Relaxed structures: Mg3STe2

In Mg3STe2, one Te atom in 8 (site 1 of 2) was replaced by Cl, As or Bi. All runs used one cell of 24 atoms, in which the atoms and the lattice relaxed.

Cl substituting for Te (site 1 of 2) in Mg3STe2 (P3m1), 1 in 8, relaxed in PBEsol (VASP):
{"group": "P3m1", "cell": {"a": 8.646, "c": 10.748}, "sites": [["Cl", "1a", 0, 0, 0.7334], ["Mg", "1a", 0, 0, 0.4758], ["Mg", "1b", "1/3", "2/3", 0.1897], ["Mg", "1c", "2/3", "1/3", 0.8411], ["Mg", "3d", 0.0017, 0.5009, 0.4726], ["Mg", "3d", 0.1621, 0.3241, 0.8305], ["Mg", "3d", 0.3298, 0.1649, 0.1982], ["S", "1b", "1/3", "2/3", 0.4171], ["S", "3d", 0.3296, 0.1648, 0.4255], ["Te", "1c", "2/3", "1/3", 0.0992], ["Te", "3d", 0.165, 0.3299, 0.0878], ["Te", "3d", 0.5008, 0.0015, 0.7333]]}

As substituting for Te (site 1 of 2) in Mg3STe2 (P3m1), 1 in 8, spin-polarized, relaxed in PBEsol (VASP):
{"group": "P3m1", "cell": {"a": 8.581, "c": 10.85}, "sites": [["As", "1a", 0, 0, 0.7261], ["Mg", "1a", 0, 0, 0.4879], ["Mg", "1b", "1/3", "2/3", 0.1934], ["Mg", "1c", "2/3", "1/3", 0.8358], ["Mg", "3d", 0.1549, 0.3097, 0.8333], ["Mg", "3d", 0.3319, 0.1659, 0.1961], ["Mg", "3d", 0.5006, 0.0012, 0.4765], ["S", "1b", "1/3", "2/3", 0.4183], ["S", "3d", 0.3334, 0.1667, 0.4202], ["Te", "1c", "2/3", "1/3", 0.0915], ["Te", "3d", 0.0039, 0.502, 0.7339], ["Te", "3d", 0.1664, 0.3328, 0.0889]]}

Bi substituting for Te (site 1 of 2) in Mg3STe2 (P3m1), 1 in 8, spin-polarized, relaxed in PBEsol (VASP):
{"group": "P3m1", "cell": {"a": 8.643, "c": 10.962}, "sites": [["Bi", "1a", 0, 0, 0.7221], ["Mg", "1a", 0, 0, 0.4658], ["Mg", "1b", "1/3", "2/3", 0.2002], ["Mg", "1c", "2/3", "1/3", 0.83], ["Mg", "3d", 0.1663, 0.3327, 0.8435], ["Mg", "3d", 0.3389, 0.1695, 0.1933], ["Mg", "3d", 0.5003, 0.0006, 0.4769], ["S", "1b", "1/3", "2/3", 0.4224], ["S", "3d", 0.3381, 0.169, 0.4156], ["Te", "1c", "2/3", "1/3", 0.0834], ["Te", "3d", 0.0032, 0.5016, 0.7329], ["Te", "3d", 0.1674, 0.3347, 0.0965]]}
